Relaxed structures: Sb2AsS2

One point defect at a time was put into Sb2AsS2: As vacancy; Sb-on-As antisite; As interstitial. The perfect cell has 30 atoms. Its lattice was held, and the atoms relaxed.

Sb2AsS2 (C2/m), relaxed in r2SCAN (VASP):
{"group": "C2/m", "cell": {"a": 11.088, "b": 3.956, "c": 12.778, "beta": 114.78}, "sites": [["As", "4i", 0.1154, 0, 0.5128], ["S", "4i", 0.0374, 0.5, 0.7388], ["S", "4i", 0.1745, 0.5, 0.0716], ["Sb", "4i", 0.0933, 0, 0.899], ["Sb", "4i", 0.2167, 0.5, 0.6694]]}

A neutral As vacancy in Sb2AsS2 (C2/m), 30-atom cell, relaxed in r2SCAN (VASP):
29
Lattice="5.5439 5.9339 -0.0448 -5.5439 5.9339 0.0448 -5.262 0 11.6444" pbc="T T T"
S 1.655 5.816 0.756
S -3.928 7.96 0.833
S -3.929 3.874 0.946
Sb -1.451 3.916 0.913
Sb -1.487 7.804 1.223
Sb 4.103 5.887 1.312
S -1.621 6 3.019
S -1.552 1.746 3.099
S -1.743 9.853 3.059
Sb -3.989 5.798 3.744
Sb 1.365 3.881 3.752
Sb 1.673 7.691 3.986
As -3.969 7.8 5.551
As -3.761 3.898 5.681
As 1.709 5.623 5.737
As -1.572 8.072 5.885
As -1.367 4.069 6.182
Sb -7.327 4.476 7.275
Sb -1.211 6.207 7.828
Sb -6.682 8.287 8.369
S -3.543 1.846 8.585
S -3.573 6.026 8.603
S -3.733 9.871 8.676
S -1.225 3.877 10.369
Sb -3.743 4.038 10.438
Sb -9.357 5.971 10.582
Sb -3.721 7.912 10.571
S -1.23 7.967 10.744
S -6.843 5.842 10.824

A neutral As vacancy in Sb2AsS2 (C2/m), 30-atom cell, relaxed in PBEsol (VASP):
29
Lattice="5.3135 5.936 -0.0162 -5.3135 5.936 0.0162 -4.9881 0 11.0655" pbc="T T T"
S 1.516 5.825 0.818
S -3.815 7.925 0.863
S -3.818 3.891 0.972
Sb -1.331 3.924 1.021
Sb -1.331 7.84 1.132
Sb 4 5.926 1.202
S -1.509 5.96 2.945
S -1.473 1.826 2.985
S -1.593 9.873 2.958
Sb -3.933 5.837 3.521
Sb 1.243 3.896 3.595
Sb 1.434 7.755 3.739
As -3.803 7.82 5.373
As -3.716 3.923 5.455
As 1.651 5.703 5.534
As -1.369 8.065 5.519
As -1.267 4.075 5.73
Sb -6.83 4.485 6.894
Sb -0.952 6.153 7.431
Sb -6.244 8.251 7.821
S -3.387 1.89 8.086
S -3.411 5.978 8.104
S -3.566 9.832 8.182
S -1.094 3.878 9.917
Sb -3.613 3.976 9.874
Sb -3.562 7.832 10.04
Sb -8.96 5.941 10.053
S -6.451 5.854 10.221
S -1.075 7.931 10.197

A neutral Sb-on-As antisite in Sb2AsS2 (C2/m), 30-atom cell, relaxed in r2SCAN (VASP):
30
Lattice="5.5439 5.9339 -0.0448 -5.5439 5.9339 0.0448 -5.262 0 11.6444" pbc="T T T"
S 1.54 5.934 0.846
S -3.979 3.982 0.856
S -3.979 7.885 0.856
Sb 3.959 5.934 1.125
Sb -1.556 3.962 1.192
Sb -1.556 7.906 1.192
S -1.818 2.004 3.041
S -1.754 5.934 3.039
S -1.818 9.863 3.041
Sb 1.362 3.925 3.791
Sb 1.362 7.943 3.791
Sb -4.128 5.934 3.877
As 1.6 5.934 5.569
As -3.834 3.949 5.688
As -3.834 7.918 5.688
Sb -6.874 5.934 5.924
As -1.409 3.966 5.962
As -1.409 7.902 5.962
Sb -1.127 5.934 7.764
Sb -6.63 3.859 7.891
Sb -6.63 8.009 7.891
S -3.453 2.006 8.612
S -3.484 5.934 8.605
S -3.453 9.862 8.612
Sb -3.708 3.954 10.456
Sb -9.228 5.934 10.528
Sb -3.708 7.914 10.456
S -1.288 3.981 10.798
S -6.808 5.934 10.816
S -1.288 7.887 10.798

A neutral Sb-on-As antisite in Sb2AsS2 (C2/m), 30-atom cell, relaxed in PBEsol (VASP):
30
Lattice="5.3135 5.936 -0.0162 -5.3135 5.936 0.0162 -4.9881 0 11.0655" pbc="T T T"
S -3.846 3.981 0.889
S 1.449 5.936 0.908
S -3.846 7.891 0.889
Sb -1.387 3.961 1.113
Sb 3.903 5.936 1.113
Sb -1.387 7.911 1.113
S -1.634 1.997 2.949
S -1.546 5.936 2.941
S -1.634 9.875 2.949
Sb 1.232 3.928 3.58
Sb -3.994 5.936 3.616
Sb 1.232 7.943 3.58
As -3.705 3.955 5.445
As 1.477 5.936 5.366
As -3.705 7.917 5.445
As -1.266 3.961 5.623
Sb -6.537 5.936 5.568
As -1.266 7.911 5.623
Sb -0.952 5.936 7.425
Sb -6.235 3.871 7.528
Sb -6.235 8.001 7.528
S -3.363 2 8.127
S -3.391 5.936 8.12
S -3.363 9.872 8.127
Sb -3.599 3.96 9.949
Sb -3.599 7.912 9.949
Sb -8.899 5.936 9.971
S -1.142 3.981 10.187
S -6.442 5.936 10.176
S -1.142 7.891 10.187

A neutral As interstitial in Sb2AsS2 (C2/m), 30-atom cell, relaxed in r2SCAN (VASP):
31
Lattice="5.5439 5.9339 -0.0448 -5.5439 5.9339 0.0448 -5.262 0 11.6444" pbc="T T T"
Sb -1.301 3.956 0.473
S -3.791 3.956 0.804
S 1.707 5.852 0.867
S -3.837 7.994 0.912
Sb 4.18 5.791 1.13
Sb -1.364 8.055 1.175
S -1.202 9.89 2.845
S -1.759 1.507 3.348
S -1.759 6.404 3.348
As -1.269 3.956 3.458
Sb 1.422 3.956 3.817
Sb -4.182 6.068 3.824
Sb 1.362 7.778 3.78
As -4.199 3.956 5.56
As 1.398 5.884 5.713
As -4.146 7.962 5.758
As -1.821 3.956 6.005
As -1.703 8.027 6.037
As -7.247 5.819 6.082
Sb -1.337 6.001 7.747
Sb -6.881 7.845 7.792
Sb -6.902 3.956 7.966
S -3.649 1.957 8.641
S -3.649 5.955 8.641
S -3.744 9.89 8.698
Sb -9.373 5.916 10.548
Sb -3.83 7.93 10.503
S -1.343 7.932 10.522
Sb -3.696 3.956 10.646
S -6.887 5.914 10.567
S -6.679 9.89 10.837

A neutral As interstitial in Sb2AsS2 (C2/m), 30-atom cell, relaxed in PBEsol (VASP):
31
Lattice="5.3135 5.936 -0.0162 -5.3135 5.936 0.0162 -4.9881 0 11.0655" pbc="T T T"
Sb -1.331 3.957 0.531
S -3.787 3.957 0.836
S 1.493 5.855 0.875
S -3.821 7.996 0.891
Sb 3.992 5.814 1.059
Sb -1.321 8.036 1.075
S -1.116 9.893 2.816
S -1.643 1.54 3.145
S -1.643 6.375 3.145
As -1.237 3.957 3.356
Sb 1.456 3.957 3.516
Sb 1.2 7.815 3.64
Sb -4.113 6.036 3.657
As -4.015 3.957 5.447
As 1.415 5.842 5.479
As -3.898 8.008 5.495
As -6.745 5.832 5.689
As -1.432 8.019 5.672
As -1.614 3.957 5.845
Sb -1.04 6.056 7.461
Sb -6.354 7.795 7.477
Sb -6.385 3.957 7.574
S -3.503 1.938 8.117
S -3.503 5.976 8.117
S -3.545 9.893 8.18
Sb -3.605 3.957 9.972
Sb -9.046 5.938 9.972
S -6.524 5.962 10.021
Sb -3.732 7.913 9.955
S -1.21 7.889 10.005
S -1.082 3.957 10.123
